Orthorhombic HfIrPtAu from first principles

This crystal was built from TiIrPtNi (Pmmm) by replacing Ni by Au, then replacing Ti by Hf.

The geometry is from r2SCAN (our DFT code, 500 eV cutoff) under symmetry constraints. Values from the hybrid HSE06 (our DFT code), PBEsol (our DFT code) and the machine-learned potential PET-OMat-S follow a separate relaxation.

Computing times, on virtual CPUs of a shared Intel Xeon server
Method | k-points | One run
r2SCAN (our DFT code) | 10×10×10 | 1.8 min on 1 CPU
r2SCAN (VASP) | 10×10×10 | not given
PBEsol (our DFT code) | 10×10×10 | 95 s on 1 CPU
r2SCAN (our DFT code, second run) | 10×10×10 | 82 s on 1 CPU
HSE06 (our DFT code) | 8×8×8 | 72 s on 4 CPUs
PET-OMat-S | n/a | under 1 s on 1 CPU
One run is the wall time to compute the 4-atom cell from scratch, at fixed geometry with those k-points, plus any analysis of its bands, orbitals and charges, which differs between methods.

HSE06 tends to make a metal's bands too wide and its moments too large, so a GGA is often nearer to measurement. The density of states is a broadened average over interpolated bands, and can be 20% or more from the value at the Fermi level itself.

The crystal is orthorhombic, Pmmm (No. 47), with a = 3.863 Å, b = 4.040 Å, c = 4.178 Å. Its sites are Hf 1a (0, 0, 0); Au 1g (0, 1/2, 1/2); Ir 1f (1/2, 1/2, 0); Pt 1d (1/2, 0, 1/2).

Formation energy (eV/atom): r2SCAN gives −0.774, HSE06 gives −0.837, PBEsol gives −0.745, PET-OMat-S gives −0.742
Volume per atom (Å³): r2SCAN gives 16.30, HSE06 gives 16.24, PBEsol gives 16.04, PET-OMat-S gives 16.62
Bulk modulus (GPa): HSE06 gives 239, PBEsol gives 247, PET-OMat-S gives 215
Density of states at E_F (states/eV per atom): r2SCAN gives 0.11, HSE06 gives 0.08, PBEsol gives 0.11
Shear modulus (GPa): HSE06 gives 111, PBEsol gives 114, PET-OMat-S gives 92
Debye temperature from elasticity (K): HSE06 gives 314, PBEsol gives 317, PET-OMat-S gives 286
Highest phonon at Γ (cm⁻¹): r2SCAN gives 169, HSE06 gives 172, PBEsol gives 173, PET-OMat-S gives 163

It has no band gap in r2SCAN. It has none in HSE06 either.

At 0 K, r2SCAN finds no imaginary vibration at the zone centre.